Relaxed structures: Pd2Si

In Pd2Si, one Si atom in 8 was replaced by Al or Ge. All runs used one cell of 24 atoms, in which the atoms and the lattice relaxed.

Pd2Si (P4/nmm), relaxed in PBEsol (VASP):
{"group": "P4/nmm", "origin": 2, "cell": {"a": 3.721, "c": 6.209}, "sites": [["Pd", "2a", 0.25, 0.75, 0], ["Pd", "2c", 0.25, 0.25, 0.3727], ["Si", "2c", 0.25, 0.25, 0.7445]]}

Pd2Si (P4/nmm), relaxed in SOGGA (VASP):
{"group": "P4/nmm", "origin": 2, "cell": {"a": 3.702, "c": 6.2}, "sites": [["Pd", "2a", 0.25, 0.75, 0], ["Pd", "2c", 0.25, 0.25, 0.3718], ["Si", "2c", 0.25, 0.25, 0.7439]]}

Al substituting for Si in Pd2Si (P4/nmm), 1 in 8, relaxed in r2SCAN (VASP):
{"group": "I4mm", "cell": {"a": 7.498, "c": 12.539}, "sites": [["Al", "2a", 0, 0, 0.3697], ["Pd", "2a", 0, 0, 0.1795], ["Pd", "2a", 0, 0, 0.687], ["Pd", "4b", 0, 0.5, 0.1895], ["Pd", "8c", 0.2496, 0.2496, 0.8121], ["Pd", "8d", 0, 0.2496, 0.9982], ["Pd", "8d", 0, 0.2518, 0.5038], ["Si", "2a", 0, 0, 0.8717], ["Si", "4b", 0, 0.5, 0.3744], ["Si", "8c", 0.2483, 0.2483, 0.127]]}

Al substituting for Si in Pd2Si (P4/nmm), 1 in 8, relaxed in PBEsol (VASP):
{"group": "I4mm", "cell": {"a": 7.425, "c": 12.517}, "sites": [["Al", "2a", 0, 0, 0.3688], ["Pd", "2a", 0, 0, 0.1787], ["Pd", "2a", 0, 0, 0.6858], ["Pd", "4b", 0, 0.5, 0.1884], ["Pd", "8c", 0.2478, 0.2478, 0.8131], ["Pd", "8d", 0, 0.2497, 0.9985], ["Pd", "8d", 0, 0.2517, 0.5035], ["Si", "2a", 0, 0, 0.8709], ["Si", "4b", 0, 0.5, 0.3736], ["Si", "8c", 0.2485, 0.2485, 0.1279]]}

Al substituting for Si in Pd2Si (P4/nmm), 1 in 8, relaxed in SOGGA (VASP):
{"group": "I4mm", "cell": {"a": 7.389, "c": 12.497}, "sites": [["Al", "2a", 0, 0, 0.3683], ["Pd", "2a", 0, 0, 0.1782], ["Pd", "2a", 0, 0, 0.6853], ["Pd", "4b", 0, 0.5, 0.188], ["Pd", "8c", 0.2472, 0.2472, 0.8135], ["Pd", "8d", 0, 0.2497, 0.9986], ["Pd", "8d", 0, 0.2517, 0.5034], ["Si", "2a", 0, 0, 0.8708], ["Si", "4b", 0, 0.5, 0.3733], ["Si", "8c", 0.2486, 0.2486, 0.1282]]}

Ge substituting for Si in Pd2Si (P4/nmm), 1 in 8, relaxed in r2SCAN (VASP):
{"group": "I4mm", "cell": {"a": 7.53, "c": 12.487}, "sites": [["Ge", "2a", 0, 0, 0.3707], ["Pd", "2a", 0, 0, 0.1804], ["Pd", "2a", 0, 0, 0.6869], ["Pd", "4b", 0, 0.5, 0.1885], ["Pd", "8c", 0.2454, 0.2454, 0.8121], ["Pd", "8d", 0, 0.2498, 0.9989], ["Pd", "8d", 0, 0.2517, 0.5033], ["Si", "2a", 0, 0, 0.8722], ["Si", "4b", 0, 0.5, 0.374], ["Si", "8c", 0.2486, 0.2486, 0.1269]]}

Ge substituting for Si in Pd2Si (P4/nmm), 1 in 8, relaxed in PBEsol (VASP):
{"group": "I4mm", "cell": {"a": 7.452, "c": 12.473}, "sites": [["Ge", "2a", 0, 0, 0.3696], ["Pd", "2a", 0, 0, 0.1797], ["Pd", "2a", 0, 0, 0.6859], ["Pd", "4b", 0, 0.5, 0.1874], ["Pd", "8c", 0.2452, 0.2452, 0.8132], ["Pd", "8d", 0, 0.2499, 0.999], ["Pd", "8d", 0, 0.2516, 0.5031], ["Si", "2a", 0, 0, 0.8715], ["Si", "4b", 0, 0.5, 0.373], ["Si", "8c", 0.2487, 0.2487, 0.1278]]}

Ge substituting for Si in Pd2Si (P4/nmm), 1 in 8, relaxed in SOGGA (VASP):
{"group": "I4mm", "cell": {"a": 7.416, "c": 12.451}, "sites": [["Ge", "2a", 0, 0, 0.3694], ["Pd", "2a", 0, 0, 0.1796], ["Pd", "2a", 0, 0, 0.6855], ["Pd", "4b", 0, 0.5, 0.1868], ["Pd", "8c", 0.2452, 0.2452, 0.8137], ["Pd", "8d", 0, 0.2499, 0.9991], ["Pd", "8d", 0, 0.2515, 0.5029], ["Si", "2a", 0, 0, 0.8713], ["Si", "4b", 0, 0.5, 0.3726], ["Si", "8c", 0.2488, 0.2488, 0.1281]]}
